Relaxed structures: BiScSe2Te

Sheets with different numbers of (0001) layers were taken from layered BiScSe2Te, stacked as in the bulk. Indices refer to the conventional cell of the ordered crystal (R3m). Each sheet stands free in vacuum, and its atoms and in-plane lattice relaxed.

A sheet of BiScSe2Te (R3m), 1 layer, relaxed in PBE+D3(BJ) (VASP):
5
Lattice="4.047 0 0 -2.0235 3.5048 0 0 0 19.8869" pbc="T T F"
Se 2.023 1.168 6.515
Bi 0 2.337 8.116
Se 0 0 10.144
Sc 2.023 1.168 11.776
Te 0 2.337 13.372

A sheet of BiScSe2Te (R3m), 2 layers, relaxed in PBE+D3(BJ) (VASP):
10
Lattice="4.0461 0 0 -2.023 3.504 0 0 0 29.5211" pbc="T T F"
Se 2.023 1.168 6.482
Bi 0 2.336 8.079
Se 0 0 10.113
Sc 2.023 1.168 11.73
Te 0 2.336 13.331
Se 0 0 16.187
Bi 2.023 1.168 17.786
Se 0 2.336 19.817
Sc 0 0 21.445
Te 2.023 1.168 23.045

A sheet of BiScSe2Te (R3m), 3 layers, relaxed in PBE+D3(BJ) (VASP):
15
Lattice="4.0434 0 0 -2.0217 3.5017 0 0 0 39.1554" pbc="T T F"
Se 2.022 1.167 6.455
Bi 0 2.334 8.05
Se 0 0 10.082
Sc 2.022 1.167 11.695
Te 0 2.334 13.304
Se 0 0 16.148
Bi 2.022 1.167 17.742
Se 0 2.334 19.797
Sc 0 0 21.397
Te 2.022 1.167 23.007
Se 0 2.334 25.843
Bi 0 0 27.438
Se 2.022 1.167 29.497
Sc 0 2.334 31.102
Te 0 0 32.723
